Relaxed structures: YB2

In YB2, one Y atom in 18 was replaced by Pd or Pt. All runs used one cell of 54 atoms, in which the atoms and the lattice relaxed.

Pd substituting for Y in YB2 (P6/mmm), 1 in 18, relaxed in PBEsol:
{"group": "R3m", "cell": {"a": 9.746, "c": 22.909}, "sites": [["B", "9b", 0.1091, 0.5545, 0.9183], ["B", "9b", 0.1092, 0.5546, 0.4165], ["B", "9b", 0.1098, 0.5549, 0.0826], ["B", "9b", 0.1099, 0.5549, 0.2513], ["B", "9b", 0.1099, 0.2199, 0.916], ["B", "9b", 0.1102, 0.2204, 0.0857], ["B", "9b", 0.2198, 0.1099, 0.0853], ["B", "9b", 0.2205, 0.1102, 0.9156], ["B", "9b", 0.2212, 0.4425, 0.4163], ["B", "9b", 0.2212, 0.4425, 0.9181], ["B", "9b", 0.2216, 0.4431, 0.252], ["B", "9b", 0.2216, 0.4433, 0.0833], ["Pd", "3a", 0, 0, 0.0013], ["Y", "3a", 0, 0, 0.1689], ["Y", "3a", 0, 0, 0.3344], ["Y", "3a", 0, 0, 0.5006], ["Y", "3a", 0, 0, 0.6668], ["Y", "3a", 0, 0, 0.8325], ["Y", "18c", 0.0005, 0.3338, 0.1673], ["Y", "18c", 0.0048, 0.3381, 0.6673]]}

Pd substituting for Y in YB2 (P6/mmm), 1 in 18, relaxed in HSE06 (doubtful: this method may have relaxed the cell to another structure than the given one):
{"group": "R3m", "cell": {"a": 9.798, "c": 23.059}, "sites": [["B", "9b", 0.1084, 0.5542, 0.918], ["B", "9b", 0.109, 0.5545, 0.4162], ["B", "9b", 0.1094, 0.5547, 0.2512], ["B", "9b", 0.1097, 0.5548, 0.0827], ["B", "9b", 0.1101, 0.2202, 0.0864], ["B", "9b", 0.1102, 0.2205, 0.9154], ["B", "9b", 0.2192, 0.1096, 0.0857], ["B", "9b", 0.2207, 0.4413, 0.9182], ["B", "9b", 0.2211, 0.4422, 0.4164], ["B", "9b", 0.2212, 0.1106, 0.9147], ["B", "9b", 0.2215, 0.443, 0.2517], ["B", "9b", 0.2216, 0.4431, 0.0831], ["Pd", "3a", 0, 0, 0.0091], ["Y", "3a", 0, 0, 0.1691], ["Y", "3a", 0, 0, 0.3342], ["Y", "3a", 0, 0, 0.5002], ["Y", "3a", 0, 0, 0.6668], ["Y", "3a", 0, 0, 0.8327], ["Y", "18c", 0.0012, 0.3344, 0.1672], ["Y", "18c", 0.0053, 0.3385, 0.6673]]}

Pt substituting for Y in YB2 (P6/mmm), 1 in 18, relaxed in PBEsol:
{"group": "R-3m", "cell": {"a": 9.74, "c": 22.887}, "sites": [["B", "18h", 0.109, 0.5545, 0.9178], ["B", "18h", 0.1093, 0.5546, 0.4157], ["B", "18h", 0.1096, 0.5548, 0.0819], ["B", "18h", 0.1097, 0.2194, 0.9156], ["B", "18h", 0.1099, 0.555, 0.2507], ["B", "18h", 0.1101, 0.2201, 0.0849], ["Pt", "3a", 0, 0, 0], ["Y", "3b", 0, 0, 0.5], ["Y", "6c", 0, 0, 0.1685], ["Y", "6c", 0, 0, 0.3339], ["Y", "18f", 0, 0.3286, 0], ["Y", "18g", 0, 0.3331, 0.5]]}

Pt substituting for Y in YB2 (P6/mmm), 1 in 18, relaxed in HSE06:
{"group": "R-3m", "cell": {"a": 9.791, "c": 23.015}, "sites": [["B", "18h", 0.1085, 0.5543, 0.9175], ["B", "18h", 0.1087, 0.5544, 0.4156], ["B", "18h", 0.1093, 0.5546, 0.082], ["B", "18h", 0.1093, 0.5547, 0.2506], ["B", "18h", 0.1095, 0.219, 0.9154], ["B", "18h", 0.1101, 0.2203, 0.0854], ["Pt", "3a", 0, 0, 0], ["Y", "3b", 0, 0, 0.5], ["Y", "6c", 0, 0, 0.1684], ["Y", "6c", 0, 0, 0.334], ["Y", "18f", 0, 0.3287, 0], ["Y", "18g", 0, 0.3327, 0.5]]}
